Orthorhombic Zr4Pt2Pd2Al3Ga from first principles

Zr4Pt2Pd2Al3Ga was modelled from Ti2PtPdGa2 (P-6m2) by replacing Ti by Zr, then replacing 75% of the Ga by Al in an ordered pattern.

Method
Our DFT code relaxed the cell in r2SCAN, with our DFT code's soft PAW datasets, plane waves to 500 eV, Gaussian smearing of 0.1 eV. That geometry also served for the hybrid HSE06 (our DFT code). A copy was also relaxed with PBEsol (our DFT code) and the machine-learned potential PET-OMAD-S.

Computing times, on virtual CPUs of a shared AMD EPYC server
Method | k-points | One run
r2SCAN (our DFT code) | 8×8×8 | 3.8 min on 1 CPU
r2SCAN (VASP) | 8×8×8 | not given
PBEsol (our DFT code) | 8×8×8 | 2.5 min on 1 CPU
HSE06 (our DFT code) | 8×8×8 | 1.9 min on 16 CPUs
PET-OMAD-S | n/a | under 1 s on 1 CPU
One run is the wall time to compute the 12-atom cell from scratch, at fixed geometry with those k-points, plus any analysis of its bands, orbitals and charges, which differs between methods.

HSE06 tends to make a metal's bands too wide and its moments too large, so a GGA is often nearer to measurement. The density of states is a broadened average over interpolated bands, and can be 20% or more from the value at the Fermi level itself.

Structure
{"space_group": "Imm2 (No. 44)", "abc_angstrom": [4.514, 11.701, 7.821], "angles": [90, 90, 90], "sites": [["Zr", "4d", 0, 0.3757, 0.9918], ["Zr", "4d", 0, 0.1237, 0.008], ["Ga", "2b", 0.5, 0, 0.1632], ["Al", "2a", 0, 0, 0.6702], ["Al", "4d", 0, 0.2597, 0.3331], ["Pd", "4d", 0, 0.2453, 0.6664], ["Pt", "2a", 0, 0, 0.3394], ["Pt", "2b", 0, 0.5, 0.3287]]}

Properties
Formation energy (eV/atom): r2SCAN gives −0.888, PBEsol gives −0.865, PET-OMAD-S gives −0.857
Volume per atom (Å³): r2SCAN gives 17.21, PBEsol gives 16.77, PET-OMAD-S gives 16.80
Bulk modulus (GPa): PET-OMAD-S gives 133
Density of states within 0.4 eV of E_F (states/eV per atom): r2SCAN gives 0.60, HSE06 gives 0.51, PBEsol gives 0.57

It has no band gap in r2SCAN. It has none in HSE06 either.

Stability
At 0 K, PET-OMAD-S finds a vibration that is very soft or unstable.